Relaxed structures: InGa2Al3N6

The amount of Si in InGa2Al3N6 was varied, by putting it in place of one Ga atom (site 1 of 2) in cells of 36 and 24 atoms. In each cell the atoms and the lattice relaxed.

Si substituting for Ga (site 1 of 2) in InGa2Al3N6 (P3m1), 16.7% Si, relaxed in PBEsol (VASP):
{"group": "P31m", "cell": {"a": 5.512, "c": 15.741}, "sites": [["Al", "1a", 0, 0, 0.5154], ["Al", "1a", 0, 0, 0.8294], ["Al", "2b", "1/3", "2/3", 0.5149], ["Al", "2b", "1/3", "2/3", 0.8307], ["Al", "3c", 0, 0.3338, 0.6725], ["Ga", "2b", "1/3", "2/3", 0.1549], ["Ga", "3c", 0, 0.3339, 0.9914], ["In", "3c", 0, 0.3317, 0.3355], ["N", "1a", 0, 0, 0.0389], ["N", "1a", 0, 0, 0.397], ["N", "1a", 0, 0, 0.7101], ["N", "2b", "1/3", "2/3", 0.0309], ["N", "2b", "1/3", "2/3", 0.396], ["N", "2b", "1/3", "2/3", 0.711], ["N", "3c", 0, 0.3056, 0.1897], ["N", "3c", 0, 0.3313, 0.8678], ["N", "3c", 0, 0.3338, 0.5529], ["Si", "1a", 0, 0, 0.1532]]}

Si substituting for Ga (site 1 of 2) in InGa2Al3N6 (P3m1), 25% Si, relaxed in PBEsol (VASP):
24
Lattice="3.1604 0 0 -1.5802 2.737 0 0 0 32.6701" pbc="T T T"
N 0 1.825 1.922
Al 1.58 0.912 2.522
N 1.58 0.912 4.403
Al 0 1.825 5.015
N 0 1.825 6.895
Al 1.58 0.912 7.502
N 1.58 0.912 9.366
In 0 1.825 10.376
N 0 1.825 14.015
Si 1.58 0.912 14.367
N 1.58 0.912 16.177
Ga 0 1.825 16.862
N 0 1.825 18.797
Al 1.58 0.912 19.412
N 1.58 0.912 21.285
Al 0 1.825 21.91
N 0 1.825 23.783
Al 1.58 0.912 24.402
N 1.58 0.912 26.255
In 0 1.825 27.225
N 0 1.825 29.379
Ga 1.58 0.912 30.042
N 1.58 0.912 31.981
Ga 0 1.825 32.649
